Relaxed structures: WTi3C4

Biaxial strain was applied to WTi3C4 in the (10-10) plane. Positive strain is tensile. Indices refer to the conventional cell of the ordered crystal (R-3m). On the cubic axes of the simpler crystal in which Ti and W aren't told apart, (10-10) is of the type {211}. The atoms and the rest of the lattice relaxed, so that the only stress is the imposed one.

WTi3C4 (R-3m), -0.8% biaxial strain in the (10-10) plane, relaxed in PBEsol (VASP):
{"group": "C2/m", "cell": {"a": 5.29, "b": 3.016, "c": 10.052, "beta": 100.21}, "sites": [["C", "4i", 0.1249, 0, 0.3752], ["C", "4i", 0.1251, 0.5, 0.874], ["Ti", "2d", 0, 0.5, 0.5], ["Ti", "4i", 0.2494, 0, 0.7477], ["W", "2a", 0, 0, 0]]}

WTi3C4 (R-3m), +0.8% biaxial strain in the (10-10) plane, relaxed in PBEsol (VASP):
{"group": "C2/m", "cell": {"a": 5.242, "b": 3.064, "c": 10.2, "beta": 99.77}, "sites": [["C", "4i", 0.1245, 0.5, 0.8747], ["C", "4i", 0.1252, 0, 0.375], ["Ti", "2d", 0, 0.5, 0.5], ["Ti", "4i", 0.249, 0, 0.7477], ["W", "2a", 0, 0, 0]]}

WTi3C4 (R-3m), +1.6% biaxial strain in the (10-10) plane, other dimensions held, relaxed in PBEsol (VASP):
{"group": "C2/m", "cell": {"a": 5.266, "b": 3.089, "c": 10.283, "beta": 99.83}, "sites": [["C", "4i", 0.1245, 0.5, 0.8753], ["C", "4i", 0.1253, 0, 0.3748], ["Ti", "2d", 0, 0.5, 0.5], ["Ti", "4i", 0.2489, 0, 0.7478], ["W", "2a", 0, 0, 0]]}
